Nb2WMoSe8 (Imm2)

The starting structure is that of WSe2 (P6_3/mmc), with 1/2 of the W replaced by Nb and 1/4 of the W replaced by Mo in one ordered arrangement.

VASP relaxed the cell in PBE+D3(BJ), with PBE PAW potentials (Se, Nb_sv, Mo_sv, W_sv), a 450 eV cutoff, Gaussian smearing of 0.1 eV.

Computing times, on virtual CPUs of a shared server
Method | k-points | One run
PBE+D3(BJ) (VASP) | 10×10×10 | 3.5 min on 12 CPUs
One run is the wall time to compute the 12-atom cell from scratch, at fixed geometry with those k-points, plus any analysis of its bands, orbitals and charges, which differs between methods.

The density of states is a broadened average over interpolated bands, and can be 20% or more from the value at the Fermi level itself.

The crystal is orthorhombic (Imm2). Its primitive cell in extended XYZ format, in Å:
12
Lattice="0 -3.3492 0 -5.8012 0 0 -2.9006 1.6746 -12.6275" pbc="T T T"
Se -6.767 -1.675 -4.606
Se -7.737 0 -10.975
Se -6.766 -1.675 -8.022
Se -4.836 -1.675 -1.653
Se -3.865 0 -4.605
Se -4.835 -1.675 -10.973
Se -3.867 0 -8.022
Se -1.935 0 -1.655
Nb -1.933 0 -6.315
Nb -4.833 -1.675 -6.313
Mo -0.974 -1.675 0
W -3.863 0 0

Property | PBE+D3(BJ)
Formation energy (eV/atom) | −0.724
Volume per atom (Å³) | 20.45
Density of states within 0.4 eV of E_F (states/eV per atom) | 0.40

It has no band gap in PBE+D3(BJ), and the states at the Fermi level are mainly Nb d and Se p. The tight-binding model GFN1-xTB disagrees on the density of states within 0.4 eV of E_F, giving 0.56 states/eV per atom.